Crystal record: BaCa2Mg (Fm-3m)

The starting structure is a calculated one from the Alexandria database (agm002697753).

Method
We optimised the atoms and lattice with plane-wave r2SCAN in our DFT code, keeping the symmetry. For comparison we relaxed it with the hybrid HSE06 (our DFT code).

Computing times, on virtual CPUs of a shared AMD EPYC server
Method | k-points | One run
r2SCAN (our DFT code) | 7×7×7 | 21 s on 1 CPU
SCAN (VASP) | 7×7×7 | not given
HSE06 (our DFT code) | 6×6×6 | 36 s on 2 CPUs
One run is the wall time to compute the 4-atom cell from scratch, at fixed geometry with those k-points, plus any analysis of its bands, orbitals and charges, which differs between methods.

The plasma energy is the unscreened one, from the bands' slopes on the Fermi surface, which was sampled on a fine grid of its own, and not on the k-mesh. It is not the plasmon's energy, which is shifted by transitions between bands. Among metals that have been measured, Drude fits to optical data mostly come within 10% of such values for simple and noble metals. They are up to about 40% lower for transition metals and their compounds, and lower still for strongly correlated ones. The resistivity is only the part that phonons cause in a perfect, ordered crystal, by the Boltzmann equation with harmonic phonons and no thermal expansion. ABINIT's is scaled to our DFT code's PBEsol plasma energy. In tests, half of 74 compounds measured 1.1 to 2 times r2SCAN's value, or 1.2 to 2.1 times PBEsol's, in part from their defects. A quarter measured more, carbides often several times as much, and a few about a third less than was computed. HSE06 tends to make a metal's bands too wide and its moments too large, so a GGA is often nearer to measurement.

Structure
{"space_group": "Fm-3m (No. 225)", "abc_angstrom": [8.528, 8.528, 8.528], "angles": [90, 90, 90], "sites": [["Mg", "4b", 0, 0, 0.5], ["Ca", "8c", 0.25, 0.25, 0.25], ["Ba", "4a", 0, 0, 0]]}

Properties
Property | r2SCAN | HSE06
Formation energy (eV/atom) | 0.009 | 0.028
Volume per atom (Å³) | 38.76 | 39.92
Resistivity from phonons at 300 K (mean over directions), in μΩ cm | 47.2 | n/a
Drude plasma energy (mean over directions), in eV | 2.34 | n/a

It has no band gap in r2SCAN. It has none in HSE06 either. In ABINIT, PBEsol gives a resistivity from phonons at 300 K (mean over directions) of 55.1 μΩ cm (while in our DFT code it gives 44.7 μΩ cm). LDA+SOC in the program VASP disagrees on the volume per atom, giving 34.53 Å³.

Stability
At 0 K, r2SCAN finds no imaginary vibration in a supercell of 32 atoms, though the machine-learned potential PET-OMat-S finds a vibration that is very soft or unstable.